Relaxed structures: HfTaSn2S8

In HfTaSn2S8, one Sn atom in 4 was replaced by Ge, Sb or Bi. All runs used one cell of 24 atoms, in which the atoms and the lattice relaxed.

HfTaSn2S8 (C2/m), relaxed in r2SCAN+D3(BJ):
{"group": "C2/m", "cell": {"a": 24.396, "b": 3.569, "c": 6.201, "beta": 104.52}, "sites": [["Hf", "2d", 0, 0.5, 0.5], ["S", "4i", 0.0609, 0.5, 0.2201], ["S", "4i", 0.0615, 0, 0.7366], ["S", "4i", 0.1868, 0, 0.5207], ["S", "4i", 0.1869, 0.5, 0.021], ["Sn", "4i", 0.25, 0.5, 0.7499], ["Ta", "2a", 0, 0, 0]]}

HfTaSn2S8 (C2/m), relaxed in rVV10:
{"group": "C2/m", "cell": {"a": 24.28, "b": 3.63, "c": 6.303, "beta": 104.92}, "sites": [["Hf", "2d", 0, 0.5, 0.5], ["S", "4i", 0.0619, 0.5, 0.2212], ["S", "4i", 0.0623, 0, 0.7375], ["S", "4i", 0.1849, 0, 0.5185], ["S", "4i", 0.185, 0.5, 0.0189], ["Sn", "4i", 0.25, 0.5, 0.7499], ["Ta", "2a", 0, 0, 0]]}

HfTaSn2S8 (C2/m), relaxed in HSE06+D3(BJ):
{"group": "C2/m", "cell": {"a": 23.551, "b": 3.527, "c": 6.134, "beta": 104.78}, "sites": [["Hf", "2d", 0, 0.5, 0.5], ["S", "4i", 0.0635, 0.5, 0.2224], ["S", "4i", 0.0643, 0, 0.7399], ["S", "4i", 0.1848, 0, 0.519], ["S", "4i", 0.1849, 0.5, 0.0196], ["Sn", "4i", 0.2499, 0.5, 0.7498], ["Ta", "2a", 0, 0, 0]]}

Ge substituting for Sn in HfTaSn2S8 (C2/m), 1 in 4, relaxed in r2SCAN+D3(BJ):
24
Lattice="0.0002 7.0809 0 1.5123 -3.5404 -5.9628 -10.6335 -1.7705 -5.9104" pbc="T T T"
S -7.96 -3.539 -10.563
S -7.95 -0.001 -10.562
S -5.346 -1.848 -8.733
S -5.346 1.847 -8.733
S -8.725 -1.771 -7.488
S -8.726 1.772 -7.487
Sn -4.183 -0.001 -7.426
Ge -4.182 3.54 -7.425
S -3.021 -1.847 -6.118
S -3.021 1.846 -6.118
Ta -10.628 -1.77 -5.911
S -6.068 3.54 -5.879
S -6.135 -0.001 -5.805
S -0.405 0.002 -4.395
Sn -4.939 1.769 -4.443
S -0.394 3.54 -4.394
Sn -4.939 5.31 -4.443
S -3.741 3.54 -3.081
Hf 0.751 -1.769 -2.985
S -3.808 -0.001 -3.006
Hf 0.756 1.771 -2.984
S -1.161 1.77 -1.312
S -1.162 5.312 -1.311
Ta 0 3.541 -0.004

Ge substituting for Sn in HfTaSn2S8 (C2/m), 1 in 4, relaxed in rVV10:
24
Lattice="0.0002 7.2027 0 1.5399 -3.6013 -6.0617 -10.5617 -1.8011 -5.9409" pbc="T T T"
S -7.852 -3.6 -10.674
S -7.841 -0.002 -10.671
S -5.319 -1.871 -8.854
S -5.319 1.87 -8.854
S -8.634 -1.802 -7.548
Sn -4.128 0 -7.517
S -8.636 1.802 -7.547
Ge -4.125 3.601 -7.515
S -2.935 -1.869 -6.179
S -2.935 1.868 -6.179
Ta -10.554 -1.802 -5.939
S -6.12 -0.001 -5.871
S -6.057 3.601 -5.937
S -0.396 0.002 -4.463
Sn -4.895 1.8 -4.484
S -0.385 3.6 -4.461
Sn -4.895 5.402 -4.484
S -3.669 3.601 -3.096
Hf 0.764 -1.8 -3.034
S -3.732 -0.001 -3.03
Hf 0.77 1.801 -3.032
S -1.169 1.8 -1.329
S -1.171 5.403 -1.328
Ta 0 3.602 -0.003

Ge substituting for Sn in HfTaSn2S8 (C2/m), 1 in 4, relaxed in HSE06+D3(BJ):
24
Lattice="0.0002 6.9955 0 1.4905 -3.4977 -5.897 -10.2479 -1.7491 -5.7863" pbc="T T T"
S -7.586 -3.496 -10.38
S -7.57 -0.003 -10.379
S -5.164 -1.83 -8.607
S -5.164 1.83 -8.607
Ge -4.006 -3.498 -7.315
S -8.337 -1.751 -7.335
Sn -4.008 0 -7.316
S -8.339 1.75 -7.334
S -2.85 -1.829 -6.025
S -2.851 1.828 -6.025
Ta -10.241 -1.75 -5.785
S -5.872 3.498 -5.791
S -5.944 0 -5.713
S -0.433 0.002 -4.358
Sn -4.75 1.749 -4.365
S -0.418 3.495 -4.356
Sn -4.75 5.247 -4.365
Hf 0.738 -1.748 -2.951
Hf 0.745 1.748 -2.95
S -3.556 3.498 -3.016
S -3.626 0 -2.938
S -1.172 1.748 -1.302
S -1.174 5.248 -1.3
Ta 0 3.498 -0.002

Sb substituting for Sn in HfTaSn2S8 (C2/m), 1 in 4, relaxed in r2SCAN+D3(BJ):
24
Lattice="-0.0006 7.152 -0.0002 1.5287 -3.576 -6.0246 -10.7023 -1.7871 -5.9605" pbc="T T T"
Ta -9.172 -1.783 -11.981
S -8.024 -3.576 -10.669
S -8.028 0.002 -10.667
Hf -9.933 -3.575 -8.973
Hf -9.937 0.001 -8.971
S -5.417 -1.747 -8.902
S -5.417 1.748 -8.902
S -8.8 -1.787 -7.555
S -8.8 1.789 -7.556
Sb -4.206 -3.576 -7.499
Sn -4.208 0 -7.5
S -2.999 -1.747 -6.099
S -2.999 1.748 -6.099
Ta 1.527 3.572 -6.025
S -6.158 0 -5.857
S -6.196 3.576 -5.82
Sn -4.97 -1.788 -4.487
Sn -4.971 1.788 -4.487
S -0.367 0 -4.427
S -0.373 3.576 -4.428
S -3.743 0.001 -3.154
S -3.783 3.576 -3.116
S -1.144 1.788 -1.315
S -1.147 5.363 -1.319

Sb substituting for Sn in HfTaSn2S8 (C2/m), 1 in 4, relaxed in rVV10:
24
Lattice="-0.0008 7.2776 -0.0002 1.557 -3.6388 -6.1251 -10.619 -1.8181 -5.9887" pbc="T T T"
Ta -9.061 -1.813 -12.109
S -7.904 -3.639 -10.782
S -7.912 0.003 -10.78
Hf -9.832 -3.637 -9.052
S -5.383 -1.772 -9.021
Hf -9.84 0.001 -9.05
S -5.384 1.773 -9.021
Sb -4.144 -3.638 -7.589
S -8.699 -1.818 -7.613
Sn -4.145 0.001 -7.59
S -8.699 1.821 -7.615
S -2.907 -1.772 -6.159
S -2.907 1.774 -6.159
Ta 1.552 3.634 -6.126
S -6.137 0.001 -5.921
S -6.179 3.639 -5.878
Sn -4.921 -1.819 -4.525
S -0.354 -0.001 -4.496
Sn -4.922 1.82 -4.525
S -0.363 3.64 -4.497
S -3.662 0.001 -3.173
S -3.705 3.639 -3.129
S -1.152 1.82 -1.333
S -1.155 5.457 -1.338

Sb substituting for Sn in HfTaSn2S8 (C2/m), 1 in 4, relaxed in HSE06+D3(BJ):
24
Lattice="-0.0009 7.0608 -0.0003 1.5076 -3.5304 -5.9549 -10.2983 -1.7636 -5.8268" pbc="T T T"
Ta -8.789 -1.757 -11.777
S -7.627 -3.53 -10.474
S -7.632 0.003 -10.47
Hf -9.538 -3.529 -8.805
S -5.226 -1.729 -8.768
Hf -9.544 0.001 -8.802
S -5.227 1.731 -8.768
Sb -4.021 -3.529 -7.381
S -8.391 -1.764 -7.39
Sn -4.023 0.001 -7.383
S -8.392 1.767 -7.391
S -2.818 -1.729 -5.998
S -2.818 1.731 -5.998
Ta 1.505 3.523 -5.954
S -5.957 0.001 -5.759
S -5.992 3.531 -5.728
Sn -4.773 -1.764 -4.403
S -0.392 -0.001 -4.387
Sn -4.774 1.766 -4.403
S -0.399 3.53 -4.388
S -3.553 0.001 -3.078
S -3.59 3.531 -3.046
S -1.155 1.765 -1.305
S -1.161 5.295 -1.31

Bi substituting for Sn in HfTaSn2S8 (C2/m), 1 in 4, relaxed in r2SCAN+D3(BJ):
24
Lattice="-0.0006 7.2062 -0.0001 1.54 -3.6031 -6.0699 -10.6607 -1.8007 -5.9745" pbc="T T T"
Ta -9.119 -1.795 -12.037
S -7.984 -3.605 -10.73
S -7.995 0.004 -10.728
Hf -9.88 -3.602 -9.01
S -5.399 -1.701 -8.991
Hf -9.89 0.001 -9.007
S -5.399 1.701 -8.991
S -8.77 -1.8 -7.582
S -8.769 1.802 -7.584
Bi -4.178 -3.603 -7.541
Sn -4.179 0 -7.542
S -2.958 -1.701 -6.095
S -2.958 1.701 -6.095
Ta 1.533 3.597 -6.072
S -6.133 0 -5.883
S -6.209 3.603 -5.783
Sn -4.946 -1.801 -4.505
S -0.338 -0.002 -4.454
Sn -4.946 1.802 -4.505
S -0.351 3.605 -4.456
S -3.682 0 -3.226
S -3.759 3.603 -3.126
S -1.131 1.803 -1.315
S -1.134 5.403 -1.321

Bi substituting for Sn in HfTaSn2S8 (C2/m), 1 in 4, relaxed in rVV10:
24
Lattice="-0.0009 7.3268 -0.0002 1.5674 -3.6634 -6.1665 -10.5854 -1.8302 -6.0026" pbc="T T T"
Ta -9.017 -1.823 -12.159
S -7.871 -3.665 -10.839
S -7.887 0.006 -10.838
Hf -9.786 -3.662 -9.086
S -5.371 -1.73 -9.103
Hf -9.802 0.002 -9.083
S -5.371 1.731 -9.103
Bi -4.119 -3.663 -7.628
S -8.676 -1.829 -7.639
Sn -4.122 0.001 -7.629
S -8.675 1.832 -7.642
S -2.871 -1.728 -6.155
S -2.871 1.73 -6.155
Ta 1.555 3.656 -6.171
S -6.117 0.001 -5.945
S -6.193 3.664 -5.845
Sn -4.901 -1.831 -4.542
S -0.325 -0.003 -4.52
Sn -4.902 1.832 -4.542
S -0.344 3.666 -4.522
S -3.606 0.001 -3.241
S -3.686 3.664 -3.138
S -1.141 1.834 -1.334
S -1.144 5.493 -1.342

Bi substituting for Sn in HfTaSn2S8 (C2/m), 1 in 4, relaxed in HSE06+D3(BJ):
24
Lattice="-0.001 7.1202 -0.0002 1.5203 -3.5601 -6.0036 -10.2667 -1.7784 -5.8442" pbc="T T T"
Ta -8.745 -1.77 -11.839
S -7.597 -3.562 -10.544
S -7.612 0.006 -10.542
S -5.214 -1.68 -8.864
S -5.214 1.681 -8.864
Hf -9.493 -3.559 -8.847
Hf -9.507 0.002 -8.842
Bi -3.996 -3.559 -7.427
S -8.373 -1.778 -7.421
Sn -3.999 0.001 -7.429
S -8.372 1.781 -7.423
S -2.78 -1.678 -5.994
S -2.78 1.68 -5.995
Ta 1.51 3.551 -6.006
S -5.936 0.001 -5.787
S -6.012 3.561 -5.69
Sn -4.753 -1.779 -4.423
S -0.357 -0.003 -4.416
Sn -4.753 1.781 -4.423
S -0.376 3.562 -4.419
S -3.493 0.001 -3.157
S -3.572 3.561 -3.057
S -1.143 1.781 -1.305
S -1.148 5.338 -1.312
